Relaxed structures: ScAgO2

Hydrostatic pressure was applied to ScAgO2. The atoms and the lattice relaxed at each pressure.

ScAgO2 (P63/mmc), relaxed in MS2 (VASP):
{"group": "P6_3/mmc", "cell": {"a": 3.219, "c": 12.34}, "sites": [["Ag", "2c", "1/3", "2/3", 0.25], ["O", "4f", "1/3", "2/3", 0.0831], ["Sc", "2a", 0, 0, 0]]}

ScAgO2 (P63/mmc), at 4 GPa, relaxed in r2SCAN (VASP):
{"group": "P6_3/mmc", "cell": {"a": 3.175, "c": 12.348}, "sites": [["Ag", "2c", "1/3", "2/3", 0.25], ["O", "4f", "1/3", "2/3", 0.0835], ["Sc", "2a", 0, 0, 0]]}

ScAgO2 (P63/mmc), at 4 GPa, relaxed in PBEsol (VASP):
{"group": "P6_3/mmc", "cell": {"a": 3.158, "c": 12.224}, "sites": [["Ag", "2c", "1/3", "2/3", 0.25], ["O", "4f", "1/3", "2/3", 0.0837], ["Sc", "2a", 0, 0, 0]]}

ScAgO2 (P63/mmc), at 4 GPa, relaxed in MS2 (VASP):
{"group": "P6_3/mmc", "cell": {"a": 3.18, "c": 12.286}, "sites": [["Ag", "2c", "1/3", "2/3", 0.25], ["O", "4f", "1/3", "2/3", 0.0837], ["Sc", "2a", 0, 0, 0]]}

ScAgO2 (P63/mmc), at 8 GPa, relaxed in r2SCAN (VASP):
{"group": "P6_3/mmc", "cell": {"a": 3.141, "c": 12.297}, "sites": [["Ag", "2c", "1/3", "2/3", 0.25], ["O", "4f", "1/3", "2/3", 0.084], ["Sc", "2a", 0, 0, 0]]}

ScAgO2 (P63/mmc), at 8 GPa, relaxed in PBEsol (VASP):
{"group": "P6_3/mmc", "cell": {"a": 3.123, "c": 12.18}, "sites": [["Ag", "2c", "1/3", "2/3", 0.25], ["O", "4f", "1/3", "2/3", 0.0842], ["Sc", "2a", 0, 0, 0]]}

ScAgO2 (P63/mmc), at 12 GPa, relaxed in r2SCAN (VASP):
{"group": "P6_3/mmc", "cell": {"a": 3.111, "c": 12.253}, "sites": [["Ag", "2c", "1/3", "2/3", 0.25], ["O", "4f", "1/3", "2/3", 0.0845], ["Sc", "2a", 0, 0, 0]]}

ScAgO2 (P63/mmc), at 12 GPa, relaxed in PBEsol (VASP):
{"group": "P6_3/mmc", "cell": {"a": 3.092, "c": 12.141}, "sites": [["Ag", "2c", "1/3", "2/3", 0.25], ["O", "4f", "1/3", "2/3", 0.0848], ["Sc", "2a", 0, 0, 0]]}

ScAgO2 (P63/mmc), at 16 GPa, relaxed in r2SCAN (VASP):
{"group": "P6_3/mmc", "cell": {"a": 3.082, "c": 12.214}, "sites": [["Ag", "2c", "1/3", "2/3", 0.25], ["O", "4f", "1/3", "2/3", 0.085], ["Sc", "2a", 0, 0, 0]]}

ScAgO2 (P63/mmc), at 16 GPa, relaxed in PBEsol (VASP):
{"group": "P6_3/mmc", "cell": {"a": 3.063, "c": 12.108}, "sites": [["Ag", "2c", "1/3", "2/3", 0.25], ["O", "4f", "1/3", "2/3", 0.0853], ["Sc", "2a", 0, 0, 0]]}
